Relaxed structures: Mo3Sn

In Mo3Sn, one Mo atom in 24 was replaced by Cu, Pt or Au. All runs used one cell of 32 atoms, in which the atoms and the lattice relaxed.

Mo3Sn (Pm-3n), relaxed in vdW-DF2 (VASP):
{"group": "Pm-3n", "cell": {"a": 5.234}, "sites": [["Mo", "6d", 0, 0.25, 0.5], ["Sn", "2a", 0, 0, 0]]}

Mo3Sn (Pm-3n), relaxed in r2SCAN+D3(BJ)-ATM+SOC (our DFT code):
{"group": "Pm-3n", "cell": {"a": 5.08}, "sites": [["Mo", "6d", 0, 0.25, 0.5], ["Sn", "2a", 0, 0, 0]]}

Cu substituting for Mo in Mo3Sn (Pm-3n), 1 in 24, relaxed in r2SCAN (our DFT code):
{"group": "I-4m2", "cell": {"a": 10.169, "c": 10.195}, "sites": [["Cu", "2a", 0, 0, 0], ["Mo", "2b", 0, 0, 0.5], ["Mo", "2c", 0, 0.5, 0.25], ["Mo", "2d", 0, 0.5, 0.75], ["Mo", "4e", 0, 0, 0.2546], ["Mo", "4f", 0, 0.5, 0.5009], ["Mo", "16j", 0.1247, 0.2511, 0.6275], ["Mo", "16j", 0.1258, 0.2517, 0.1279], ["Sn", "8i", 0, 0.2432, 0.8798], ["Sn", "8i", 0, 0.2495, 0.3776]]}

Cu substituting for Mo in Mo3Sn (Pm-3n), 1 in 24, relaxed in PBEsol (our DFT code):
{"group": "I-4m2", "cell": {"a": 10.11, "c": 10.134}, "sites": [["Cu", "2a", 0, 0, 0], ["Mo", "2b", 0, 0, 0.5], ["Mo", "2c", 0, 0.5, 0.25], ["Mo", "2d", 0, 0.5, 0.75], ["Mo", "4e", 0, 0, 0.2545], ["Mo", "4f", 0, 0.5, 0.5009], ["Mo", "16j", 0.1247, 0.251, 0.6275], ["Mo", "16j", 0.1256, 0.2517, 0.1279], ["Sn", "8i", 0, 0.2432, 0.8797], ["Sn", "8i", 0, 0.2496, 0.3776]]}

Cu substituting for Mo in Mo3Sn (Pm-3n), 1 in 24, relaxed in vdW-DF2 (VASP):
{"group": "I-4m2", "cell": {"a": 10.456, "c": 10.481}, "sites": [["Cu", "2a", 0, 0, 0], ["Mo", "2b", 0, 0, 0.5], ["Mo", "2c", 0, 0.5, 0.25], ["Mo", "2d", 0, 0.5, 0.75], ["Mo", "4e", 0, 0, 0.2548], ["Mo", "4f", 0, 0.5, 0.5008], ["Mo", "16j", 0.1248, 0.2512, 0.6279], ["Mo", "16j", 0.1258, 0.2522, 0.1284], ["Sn", "8i", 0, 0.2431, 0.8801], ["Sn", "8i", 0, 0.2493, 0.3781]]}

Cu substituting for Mo in Mo3Sn (Pm-3n), 1 in 24, relaxed in r2SCAN+D3(BJ)-ATM+SOC (our DFT code):
{"group": "I-4m2", "cell": {"a": 10.142, "c": 10.166}, "sites": [["Cu", "2a", 0, 0, 0], ["Mo", "2b", 0, 0, 0.5], ["Mo", "2c", 0, 0.5, 0.25], ["Mo", "2d", 0, 0.5, 0.75], ["Mo", "4e", 0, 0, 0.2543], ["Mo", "4f", 0, 0.5, 0.5009], ["Mo", "16j", 0.1247, 0.2511, 0.6274], ["Mo", "16j", 0.1257, 0.2516, 0.1278], ["Sn", "8i", 0, 0.2432, 0.8798], ["Sn", "8i", 0, 0.2495, 0.3775]]}

Cu substituting for Mo in Mo3Sn (Pm-3n), 1 in 24, relaxed in HSE06 (our DFT code):
{"group": "I-4m2", "cell": {"a": 10.117, "c": 10.145}, "sites": [["Cu", "2a", 0, 0, 0], ["Mo", "2b", 0, 0, 0.5], ["Mo", "2c", 0, 0.5, 0.25], ["Mo", "2d", 0, 0.5, 0.75], ["Mo", "4e", 0, 0, 0.2554], ["Mo", "4f", 0, 0.5, 0.5008], ["Mo", "16j", 0.1248, 0.2511, 0.6275], ["Mo", "16j", 0.1264, 0.252, 0.1279], ["Sn", "8i", 0, 0.243, 0.88], ["Sn", "8i", 0, 0.2494, 0.3775]]}

Pt substituting for Mo in Mo3Sn (Pm-3n), 1 in 24, relaxed in r2SCAN (our DFT code):
{"group": "I-4m2", "cell": {"a": 10.173, "c": 10.24}, "sites": [["Mo", "2b", 0, 0, 0.5], ["Mo", "2c", 0, 0.5, 0.25], ["Mo", "2d", 0, 0.5, 0.75], ["Mo", "4e", 0, 0, 0.2591], ["Mo", "4f", 0, 0.5, 0.501], ["Mo", "16j", 0.1247, 0.2504, 0.6266], ["Mo", "16j", 0.1258, 0.2518, 0.1279], ["Pt", "2a", 0, 0, 0], ["Sn", "8i", 0, 0.2472, 0.8775], ["Sn", "8i", 0, 0.2509, 0.3773]]}

Pt substituting for Mo in Mo3Sn (Pm-3n), 1 in 24, relaxed in PBEsol (our DFT code):
{"group": "I-4m2", "cell": {"a": 10.115, "c": 10.178}, "sites": [["Mo", "2b", 0, 0, 0.5], ["Mo", "2c", 0, 0.5, 0.25], ["Mo", "2d", 0, 0.5, 0.75], ["Mo", "4e", 0, 0, 0.259], ["Mo", "4f", 0, 0.5, 0.501], ["Mo", "16j", 0.1248, 0.2504, 0.6265], ["Mo", "16j", 0.1256, 0.2516, 0.1278], ["Pt", "2a", 0, 0, 0], ["Sn", "8i", 0, 0.2473, 0.8772], ["Sn", "8i", 0, 0.2509, 0.3772]]}

Pt substituting for Mo in Mo3Sn (Pm-3n), 1 in 24, relaxed in vdW-DF2 (VASP):
{"group": "I-4m2", "cell": {"a": 10.462, "c": 10.531}, "sites": [["Mo", "2b", 0, 0, 0.5], ["Mo", "2c", 0, 0.5, 0.25], ["Mo", "2d", 0, 0.5, 0.75], ["Mo", "4e", 0, 0, 0.2594], ["Mo", "4f", 0, 0.5, 0.5009], ["Mo", "16j", 0.1248, 0.2503, 0.6269], ["Mo", "16j", 0.1258, 0.2525, 0.1284], ["Pt", "2a", 0, 0, 0], ["Sn", "8i", 0, 0.2476, 0.8775], ["Sn", "8i", 0, 0.2507, 0.3777]]}

Pt substituting for Mo in Mo3Sn (Pm-3n), 1 in 24, relaxed in r2SCAN+D3(BJ)-ATM+SOC (our DFT code):
{"group": "I-4m2", "cell": {"a": 10.147, "c": 10.21}, "sites": [["Mo", "2b", 0, 0, 0.5], ["Mo", "2c", 0, 0.5, 0.25], ["Mo", "2d", 0, 0.5, 0.75], ["Mo", "4e", 0, 0, 0.2588], ["Mo", "4f", 0, 0.5, 0.501], ["Mo", "16j", 0.1247, 0.2504, 0.6266], ["Mo", "16j", 0.1257, 0.2516, 0.1277], ["Pt", "2a", 0, 0, 0], ["Sn", "8i", 0, 0.2473, 0.8773], ["Sn", "8i", 0, 0.2509, 0.3772]]}

Pt substituting for Mo in Mo3Sn (Pm-3n), 1 in 24, relaxed in HSE06 (our DFT code):
{"group": "I-4m2", "cell": {"a": 10.118, "c": 10.188}, "sites": [["Mo", "2b", 0, 0, 0.5], ["Mo", "2c", 0, 0.5, 0.25], ["Mo", "2d", 0, 0.5, 0.75], ["Mo", "4e", 0, 0, 0.2597], ["Mo", "4f", 0, 0.5, 0.501], ["Mo", "16j", 0.1246, 0.2504, 0.6266], ["Mo", "16j", 0.1261, 0.2519, 0.128], ["Pt", "2a", 0, 0, 0], ["Sn", "8i", 0, 0.247, 0.8778], ["Sn", "8i", 0, 0.2508, 0.3771]]}

Au substituting for Mo in Mo3Sn (Pm-3n), 1 in 24, relaxed in r2SCAN (our DFT code):
{"group": "I-4m2", "cell": {"a": 10.189, "c": 10.258}, "sites": [["Au", "2a", 0, 0, 0], ["Mo", "2b", 0, 0, 0.5], ["Mo", "2c", 0, 0.5, 0.25], ["Mo", "2d", 0, 0.5, 0.75], ["Mo", "4e", 0, 0, 0.2613], ["Mo", "4f", 0, 0.5, 0.5006], ["Mo", "16j", 0.1249, 0.2504, 0.6264], ["Mo", "16j", 0.126, 0.2526, 0.1282], ["Sn", "8i", 0, 0.248, 0.8765], ["Sn", "8i", 0, 0.2508, 0.3775]]}

Au substituting for Mo in Mo3Sn (Pm-3n), 1 in 24, relaxed in PBEsol (our DFT code):
{"group": "I-4m2", "cell": {"a": 10.129, "c": 10.198}, "sites": [["Au", "2a", 0, 0, 0], ["Mo", "2b", 0, 0, 0.5], ["Mo", "2c", 0, 0.5, 0.25], ["Mo", "2d", 0, 0.5, 0.75], ["Mo", "4e", 0, 0, 0.2612], ["Mo", "4f", 0, 0.5, 0.5006], ["Mo", "16j", 0.1248, 0.2504, 0.6264], ["Mo", "16j", 0.1257, 0.2525, 0.1281], ["Sn", "8i", 0, 0.2481, 0.8763], ["Sn", "8i", 0, 0.2508, 0.3774]]}

Au substituting for Mo in Mo3Sn (Pm-3n), 1 in 24, relaxed in vdW-DF2 (VASP):
{"group": "I-4m2", "cell": {"a": 10.48, "c": 10.552}, "sites": [["Au", "2a", 0, 0, 0], ["Mo", "2b", 0, 0, 0.5], ["Mo", "2c", 0, 0.5, 0.25], ["Mo", "2d", 0, 0.5, 0.75], ["Mo", "4e", 0, 0, 0.2617], ["Mo", "4f", 0, 0.5, 0.5003], ["Mo", "16j", 0.125, 0.2503, 0.6266], ["Mo", "16j", 0.126, 0.2534, 0.1287], ["Sn", "8i", 0, 0.2487, 0.8764], ["Sn", "8i", 0, 0.2505, 0.3779]]}

Au substituting for Mo in Mo3Sn (Pm-3n), 1 in 24, relaxed in r2SCAN+D3(BJ)-ATM+SOC (our DFT code):
{"group": "I-4m2", "cell": {"a": 10.161, "c": 10.228}, "sites": [["Au", "2a", 0, 0, 0], ["Mo", "2b", 0, 0, 0.5], ["Mo", "2c", 0, 0.5, 0.25], ["Mo", "2d", 0, 0.5, 0.75], ["Mo", "4e", 0, 0, 0.261], ["Mo", "4f", 0, 0.5, 0.5006], ["Mo", "16j", 0.1248, 0.2504, 0.6264], ["Mo", "16j", 0.1258, 0.2524, 0.128], ["Sn", "8i", 0, 0.248, 0.8764], ["Sn", "8i", 0, 0.2508, 0.3774]]}

Au substituting for Mo in Mo3Sn (Pm-3n), 1 in 24, relaxed in HSE06 (our DFT code):
{"group": "I-4m2", "cell": {"a": 10.136, "c": 10.202}, "sites": [["Au", "2a", 0, 0, 0], ["Mo", "2b", 0, 0, 0.5], ["Mo", "2c", 0, 0.5, 0.25], ["Mo", "2d", 0, 0.5, 0.75], ["Mo", "4e", 0, 0, 0.2619], ["Mo", "4f", 0, 0.5, 0.5007], ["Mo", "16j", 0.1248, 0.2503, 0.6264], ["Mo", "16j", 0.1265, 0.2526, 0.128], ["Sn", "8i", 0, 0.2479, 0.8767], ["Sn", "8i", 0, 0.2508, 0.3773]]}
